Relaxed structures: Mo2AsP

One point defect at a time was put into Mo2AsP: P vacancy; Mo-on-As antisite. The perfect cell has 36 atoms. Its lattice was held, and the atoms relaxed.

Mo2AsP (P-6m2), relaxed in r2SCAN:
{"group": "P-6m2", "cell": {"a": 3.283, "c": 6.534}, "sites": [["As", "1a", 0, 0, 0], ["Mo", "2h", "1/3", "2/3", 0.261], ["P", "1b", 0, 0, 0.5]]}

Mo2AsP (P-6m2), relaxed in r2SCAN+D3(BJ)-ATM:
{"group": "P-6m2", "cell": {"a": 3.27, "c": 6.521}, "sites": [["As", "1a", 0, 0, 0], ["Mo", "2h", "1/3", "2/3", 0.261], ["P", "1b", 0, 0, 0.5]]}

A neutral P vacancy in Mo2AsP (P-6m2), 36-atom cell, relaxed in r2SCAN:
{"group": "R3m", "cell": {"a": 9.848, "c": 19.601}, "sites": [["As", "3a", 0, 0, 0.0031], ["As", "3a", 0, 0, 0.3305], ["As", "3a", 0, 0, 0.6669], ["As", "18c", 0.0023, 0.3356, 0.9999], ["Mo", "9b", 0.1083, 0.5541, 0.4199], ["Mo", "9b", 0.1084, 0.5542, 0.7527], ["Mo", "9b", 0.1098, 0.5549, 0.2463], ["Mo", "9b", 0.1102, 0.5551, 0.5792], ["Mo", "9b", 0.1102, 0.5551, 0.9141], ["Mo", "9b", 0.1103, 0.2206, 0.421], ["P", "3a", 0, 0, 0.5013], ["P", "3a", 0, 0, 0.8321], ["P", "18c", 0.0011, 0.3295, 0.1667]]}

A neutral P vacancy in Mo2AsP (P-6m2), 36-atom cell, relaxed in PBEsol:
{"group": "R3m", "cell": {"a": 9.754, "c": 19.568}, "sites": [["As", "3a", 0, 0, 0.0019], ["As", "3a", 0, 0, 0.3318], ["As", "3a", 0, 0, 0.6665], ["As", "18c", 0.0026, 0.3357, 0], ["Mo", "9b", 0.1085, 0.5542, 0.4199], ["Mo", "9b", 0.1094, 0.5547, 0.2461], ["Mo", "9b", 0.1101, 0.5551, 0.579], ["Mo", "9b", 0.1105, 0.221, 0.2472], ["Mo", "9b", 0.1106, 0.2212, 0.4214], ["Mo", "9b", 0.1108, 0.5554, 0.7529], ["P", "3a", 0, 0, 0.5014], ["P", "3a", 0, 0, 0.832], ["P", "18c", 0.0013, 0.3291, "1/6"]]}

A neutral P vacancy in Mo2AsP (P-6m2), 36-atom cell, relaxed in r2SCAN+D3(BJ)-ATM:
{"group": "R3m", "cell": {"a": 9.81, "c": 19.563}, "sites": [["As", "3a", 0, 0, 0.0027], ["As", "3a", 0, 0, 0.3309], ["As", "3a", 0, 0, 0.6668], ["As", "18c", 0.0024, 0.3356, 0.9999], ["Mo", "9b", 0.1082, 0.5541, 0.4199], ["Mo", "9b", 0.1091, 0.5545, 0.7528], ["Mo", "9b", 0.1097, 0.5549, 0.2463], ["Mo", "9b", 0.1102, 0.5551, 0.5792], ["Mo", "9b", 0.1104, 0.2207, 0.4211], ["Mo", "9b", 0.1111, 0.5555, 0.914], ["P", "3a", 0, 0, 0.5014], ["P", "3a", 0, 0, 0.8321], ["P", "18c", 0.0012, 0.3294, 0.1667]]}

A neutral Mo-on-As antisite in Mo2AsP (P-6m2), 36-atom cell, relaxed in r2SCAN:
{"group": "R3m", "cell": {"a": 9.848, "c": 19.601}, "sites": [["As", "3a", 0, 0, 0.3359], ["As", "3a", 0, 0, 0.6677], ["As", "18c", 0.0004, 0.3357, 0.3352], ["Mo", "3a", 0, 0, 0.9759], ["Mo", "9b", 0.0821, 0.541, 0.5781], ["Mo", "9b", 0.1086, 0.2171, 0.0859], ["Mo", "9b", 0.1102, 0.2203, 0.7564], ["Mo", "9b", 0.1104, 0.5552, 0.9141], ["Mo", "9b", 0.1107, 0.5553, 0.0877], ["Mo", "9b", 0.111, 0.222, 0.5803], ["P", "3a", 0, 0, 0.166], ["P", "3a", 0, 0, 0.5009], ["P", "3a", 0, 0, 0.841], ["P", "18c", 0.0069, 0.3353, 0.1656]]}

A neutral Mo-on-As antisite in Mo2AsP (P-6m2), 36-atom cell, relaxed in PBEsol:
{"group": "R3m", "cell": {"a": 9.754, "c": 19.568}, "sites": [["As", "3a", 0, 0, 0.3356], ["As", "3a", 0, 0, 0.6675], ["As", "18c", 0.0005, 0.336, 0.3352], ["Mo", "3a", 0, 0, 0.9772], ["Mo", "9b", 0.0824, 0.5412, 0.5779], ["Mo", "9b", 0.1083, 0.2166, 0.0859], ["Mo", "9b", 0.1099, 0.2197, 0.7567], ["Mo", "9b", 0.11, 0.555, 0.914], ["Mo", "9b", 0.1107, 0.5554, 0.0877], ["Mo", "9b", 0.111, 0.222, 0.5799], ["P", "3a", 0, 0, 0.1665], ["P", "3a", 0, 0, 0.5007], ["P", "3a", 0, 0, 0.8417], ["P", "18c", 0.007, 0.3352, 0.1655]]}

A neutral Mo-on-As antisite in Mo2AsP (P-6m2), 36-atom cell, relaxed in r2SCAN+D3(BJ)-ATM:
{"group": "R3m", "cell": {"a": 9.81, "c": 19.563}, "sites": [["As", "3a", 0, 0, 0.3358], ["As", "3a", 0, 0, 0.6676], ["As", "18c", 0.0004, 0.3358, 0.3352], ["Mo", "3a", 0, 0, 0.9766], ["Mo", "9b", 0.0824, 0.5412, 0.5781], ["Mo", "9b", 0.1085, 0.217, 0.0859], ["Mo", "9b", 0.1101, 0.2202, 0.7564], ["Mo", "9b", 0.1103, 0.5551, 0.9141], ["Mo", "9b", 0.1105, 0.5553, 0.0876], ["Mo", "9b", 0.111, 0.222, 0.5802], ["P", "3a", 0, 0, 0.1662], ["P", "3a", 0, 0, 0.5008], ["P", "3a", 0, 0, 0.841], ["P", "18c", 0.0068, 0.3352, 0.1656]]}
